Relaxed structures: In5Al3P3As5

One point defect at a time was put into In5Al3P3As5: As-on-P antisite (next to 4 In); As-on-P antisite (next to 3 Al and 1 In). The perfect cell has 32 atoms. Its lattice was held, and the atoms relaxed.

In5Al3P3As5 (Pm), relaxed in HSE06:
{"group": "Pm", "cell": {"a": 7.17, "b": 4.139, "c": 13.588, "beta": 90.19}, "sites": [["Al", "1a", 0.1633, 0, 0.0034], ["Al", "1b", 0.3241, 0.5, 0.2396], ["Al", "1b", 0.3317, 0.5, 0.7558], ["As", "1a", 0.1838, 0, 0.6931], ["As", "1b", 0.3171, 0.5, 0.9384], ["As", "1b", 0.3289, 0.5, 0.4215], ["As", "1b", 0.6517, 0.5, 0.6923], ["As", "1b", 0.6531, 0.5, 0.1902], ["In", "1a", 0.167, 0, 0.4995], ["In", "1a", 0.8383, 0, 0.7565], ["In", "1a", 0.8423, 0, 0.2513], ["In", "1b", 0.6647, 0.5, 0.4974], ["In", "1b", 0.6701, 0.5, 0.9985], ["P", "1a", 0.1787, 0, 0.1813], ["P", "1a", 0.8348, 0, 0.439], ["P", "1a", 0.8504, 0, 0.9442]]}

In5Al3P3As5 (Pm), relaxed in r2SCAN+D3(BJ)-ATM:
{"group": "Pm", "cell": {"a": 7.142, "b": 4.122, "c": 13.553, "beta": 90.19}, "sites": [["Al", "1a", 0.3241, 0, 0.2398], ["Al", "1a", 0.3315, 0, 0.756], ["Al", "1b", 0.164, 0.5, 0.0034], ["As", "1a", 0.3167, 0, 0.9381], ["As", "1a", 0.3285, 0, 0.4211], ["As", "1a", 0.651, 0, 0.6923], ["As", "1a", 0.6526, 0, 0.1902], ["As", "1b", 0.1844, 0.5, 0.6933], ["In", "1a", 0.6639, 0, 0.4977], ["In", "1a", 0.6698, 0, 0.9985], ["In", "1b", 0.1672, 0.5, 0.4999], ["In", "1b", 0.8384, 0.5, 0.7564], ["In", "1b", 0.8427, 0.5, 0.2513], ["P", "1b", 0.1794, 0.5, 0.1811], ["P", "1b", 0.8347, 0.5, 0.439], ["P", "1b", 0.851, 0.5, 0.9441]]}

A neutral As-on-P antisite (next to 4 In) in In5Al3P3As5 (Pm), 32-atom cell, relaxed in HSE06:
32
Lattice="0 8.2786 0 7.1701 4.1393 0.0117 -0.0221 -4.1393 -13.5879" pbc="T T T"
Al 5.98 0 -13.53
Al 5.973 4.139 -13.534
P 5.858 4.139 -11.127
P 5.873 8.279 -11.114
As 2.473 2.079 -11.015
As 2.473 6.199 -11.015
Al 4.828 2.069 -10.327
Al 4.828 6.209 -10.327
In 1.112 0 -10.238
In 1.116 4.139 -10.168
As 4.802 2.064 -7.857
As 4.802 6.215 -7.857
As 1.171 0 -7.627
P 1.172 4.139 -7.62
In 2.419 2.107 -6.802
In 5.912 4.139 -6.773
In 2.419 6.172 -6.802
In 5.964 8.279 -6.784
As 2.494 2.077 -4.161
As 2.494 6.202 -4.161
As 5.845 8.279 -4.154
As 5.835 4.139 -4.148
In 1.151 0 -3.323
Al 4.787 2.069 -3.3
In 1.15 4.139 -3.291
Al 4.787 6.21 -3.3
As 4.898 6.208 -0.827
P 1.068 8.279 -0.772
As 4.898 10.349 -0.827
P 1.072 4.139 -0.746
In 2.367 2.062 -0.027
In 2.367 6.217 -0.027

A neutral As-on-P antisite (next to 4 In) in In5Al3P3As5 (Pm), 32-atom cell, relaxed in PBEsol:
32
Lattice="0 8.2555 0 7.1428 4.1277 0.0119 -0.0224 -4.1277 -13.5543" pbc="T T T"
Al 5.958 0 -13.494
Al 5.951 4.128 -13.499
P 5.836 4.128 -11.098
P 5.853 8.255 -11.085
As 2.463 2.074 -10.988
As 2.463 6.181 -10.988
Al 4.815 2.063 -10.304
Al 4.815 6.192 -10.304
In 1.106 0 -10.212
In 1.11 4.128 -10.139
As 4.786 2.057 -7.84
As 4.786 6.199 -7.84
As 1.166 0 -7.607
P 1.165 4.128 -7.599
In 2.411 2.102 -6.786
In 5.886 4.128 -6.751
In 2.411 6.153 -6.786
In 5.939 8.255 -6.761
As 2.482 2.072 -4.154
As 2.482 6.184 -4.154
As 5.807 4.128 -4.138
As 5.818 8.255 -4.143
In 1.143 0 -3.32
Al 4.768 2.063 -3.288
In 1.142 4.128 -3.284
Al 4.768 6.193 -3.288
As 4.883 6.19 -0.821
P 1.066 8.255 -0.776
As 4.883 10.32 -0.821
P 1.071 4.128 -0.745
In 2.359 2.055 -0.029
In 2.359 6.201 -0.029

A neutral As-on-P antisite (next to 4 In) in In5Al3P3As5 (Pm), 32-atom cell, relaxed in r2SCAN:
32
Lattice="0 8.2729 0 7.1677 4.1365 0.012 -0.0227 -4.1365 -13.6075" pbc="T T T"
Al 5.967 4.136 -13.553
Al 5.973 0 -13.549
P 5.852 4.136 -11.145
P 5.867 8.273 -11.132
As 2.475 2.078 -11.031
As 2.475 6.195 -11.031
In 1.111 0 -10.251
Al 4.825 2.068 -10.339
Al 4.825 6.205 -10.339
In 1.114 4.136 -10.183
As 4.802 2.062 -7.872
As 4.802 6.211 -7.872
As 1.171 0 -7.637
P 1.171 4.136 -7.631
In 2.421 2.105 -6.809
In 5.91 4.136 -6.779
In 2.421 6.168 -6.809
In 5.96 8.273 -6.79
As 2.497 2.075 -4.167
As 5.83 4.136 -4.153
As 2.497 6.198 -4.167
As 5.84 8.273 -4.159
In 1.15 0 -3.327
Al 4.787 2.067 -3.303
In 1.15 4.136 -3.297
Al 4.787 6.206 -3.303
As 4.899 6.204 -0.832
P 1.063 8.273 -0.773
As 4.899 10.342 -0.832
P 1.067 4.136 -0.748
In 2.368 2.06 -0.026
In 2.368 6.213 -0.026

A neutral As-on-P antisite (next to 4 In) in In5Al3P3As5 (Pm), 32-atom cell, relaxed in r2SCAN+D3(BJ)-ATM:
32
Lattice="0 8.243 0 7.1415 4.1215 0.0118 -0.0223 -4.1215 -13.5529" pbc="T T T"
Al 5.951 0 -13.495
Al 5.944 4.122 -13.499
P 5.83 4.122 -11.1
P 5.845 8.243 -11.088
As 2.466 2.071 -10.986
As 2.466 6.172 -10.986
Al 4.809 2.06 -10.299
Al 4.809 6.183 -10.299
In 1.105 0 -10.211
In 1.108 4.122 -10.142
As 4.786 2.054 -7.843
As 4.786 6.189 -7.843
As 1.167 0 -7.606
P 1.167 4.122 -7.6
In 2.414 2.097 -6.782
In 5.887 4.122 -6.75
In 2.414 6.146 -6.782
In 5.939 8.243 -6.761
As 2.489 2.068 -4.15
As 5.807 4.122 -4.136
As 2.489 6.175 -4.15
As 5.817 8.243 -4.142
In 1.145 0 -3.315
Al 4.769 2.06 -3.289
In 1.145 4.122 -3.284
Al 4.769 6.183 -3.289
As 4.882 6.181 -0.828
P 1.059 8.243 -0.77
As 4.882 10.305 -0.828
P 1.063 4.122 -0.744
In 2.36 2.053 -0.027
In 2.36 6.19 -0.027

A neutral As-on-P antisite (next to 3 Al and 1 In) in In5Al3P3As5 (Pm), 32-atom cell, relaxed in HSE06:
32
Lattice="0 8.2786 0 7.1701 4.1393 0.0117 -0.0221 -4.1393 -13.5879" pbc="T T T"
Al 5.977 4.139 -13.533
P 5.875 4.139 -11.115
As 5.863 8.279 -11.122
As 2.467 2.069 -10.999
As 2.467 6.209 -10.999
Al 4.808 2.115 -10.301
Al 4.808 6.163 -10.301
In 1.116 0 -10.162
In 1.145 4.139 -10.152
As 4.793 2.08 -7.837
As 4.793 6.198 -7.837
P 1.171 0 -7.614
P 1.178 4.139 -7.609
In 2.39 2.07 -6.815
In 5.964 4.139 -6.772
In 2.39 6.209 -6.815
In 5.961 8.279 -6.807
As 2.49 2.074 -4.175
As 2.49 6.204 -4.175
As 5.847 8.279 -4.176
As 5.849 4.139 -4.148
In 1.164 0 -3.315
Al 4.786 2.063 -3.321
In 1.149 4.139 -3.304
Al 4.786 6.216 -3.321
P 1.072 4.139 -0.753
As 4.892 6.218 -0.847
P 1.087 8.279 -0.773
As 4.892 10.339 -0.847
In 2.368 2.07 -0.016
Al 6.004 4.139 -0.015
In 2.368 6.209 -0.016

A neutral As-on-P antisite (next to 3 Al and 1 In) in In5Al3P3As5 (Pm), 32-atom cell, relaxed in PBEsol:
32
Lattice="0 8.2555 0 7.1428 4.1277 0.0119 -0.0224 -4.1277 -13.5543" pbc="T T T"
Al 5.955 4.128 -13.497
P 5.855 4.128 -11.087
As 5.839 8.255 -11.095
As 2.456 2.063 -10.972
As 2.456 6.192 -10.972
Al 4.794 2.111 -10.277
Al 4.794 6.145 -10.277
In 1.11 0 -10.133
In 1.138 4.128 -10.125
As 4.776 2.075 -7.819
As 4.776 6.18 -7.819
P 1.165 0 -7.593
P 1.172 4.128 -7.59
In 2.38 2.064 -6.799
In 2.38 6.192 -6.799
In 5.937 8.255 -6.788
In 5.939 4.128 -6.748
As 2.478 2.069 -4.169
As 2.478 6.186 -4.169
As 5.821 8.255 -4.167
As 5.823 4.128 -4.134
In 1.159 0 -3.309
Al 4.767 2.056 -3.31
In 1.141 4.128 -3.298
Al 4.767 6.2 -3.31
P 1.071 4.128 -0.755
As 4.876 6.202 -0.842
P 1.087 8.255 -0.774
As 4.876 10.309 -0.842
In 2.36 2.064 -0.017
Al 5.982 4.128 -0.015
In 2.36 6.191 -0.017

A neutral As-on-P antisite (next to 3 Al and 1 In) in In5Al3P3As5 (Pm), 32-atom cell, relaxed in r2SCAN:
32
Lattice="0 8.2729 0 7.1677 4.1365 0.012 -0.0227 -4.1365 -13.6075" pbc="T T T"
Al 5.97 4.136 -13.552
P 5.868 4.136 -11.134
As 5.857 8.273 -11.14
As 2.469 2.068 -11.016
As 2.469 6.205 -11.016
Al 4.806 2.112 -10.313
Al 4.806 6.161 -10.313
In 1.114 0 -10.177
In 1.143 4.136 -10.167
As 4.793 2.079 -7.853
As 4.793 6.194 -7.853
P 1.171 0 -7.625
P 1.177 4.136 -7.62
In 2.392 2.068 -6.822
In 5.96 4.136 -6.779
In 2.392 6.205 -6.822
In 5.958 8.273 -6.812
As 2.494 2.073 -4.181
As 5.845 4.136 -4.153
As 2.494 6.2 -4.181
As 5.843 8.273 -4.18
In 1.164 0 -3.32
Al 4.785 2.061 -3.324
In 1.149 4.136 -3.309
Al 4.785 6.211 -3.324
As 4.893 6.214 -0.851
As 4.893 10.332 -0.851
P 1.068 4.136 -0.755
P 1.081 8.273 -0.774
In 2.369 2.068 -0.015
Al 5.998 4.136 -0.012
In 2.369 6.205 -0.015

A neutral As-on-P antisite (next to 3 Al and 1 In) in In5Al3P3As5 (Pm), 32-atom cell, relaxed in r2SCAN+D3(BJ)-ATM:
32
Lattice="0 8.243 0 7.1415 4.1215 0.0118 -0.0223 -4.1215 -13.5529" pbc="T T T"
Al 5.948 4.122 -13.498
As 5.835 0 -11.096
P 5.846 4.122 -11.089
As 2.46 2.06 -10.971
As 2.46 6.183 -10.971
Al 4.789 2.105 -10.273
Al 4.789 6.138 -10.273
In 1.108 0 -10.137
In 1.137 4.122 -10.127
As 4.777 2.071 -7.823
As 4.777 6.172 -7.823
P 1.167 0 -7.594
P 1.173 4.122 -7.589
In 2.385 2.061 -6.795
In 2.385 6.182 -6.795
In 5.935 8.243 -6.784
In 5.939 4.122 -6.75
As 2.485 2.066 -4.164
As 2.485 6.177 -4.164
As 5.82 8.243 -4.163
As 5.822 4.122 -4.135
In 1.159 0 -3.308
Al 4.768 2.054 -3.31
In 1.144 4.122 -3.296
Al 4.768 6.189 -3.31
P 1.064 4.122 -0.752
As 4.876 6.192 -0.847
P 1.078 8.243 -0.771
As 4.876 10.294 -0.847
In 2.361 2.061 -0.016
Al 5.975 4.122 -0.012
In 2.361 6.182 -0.016
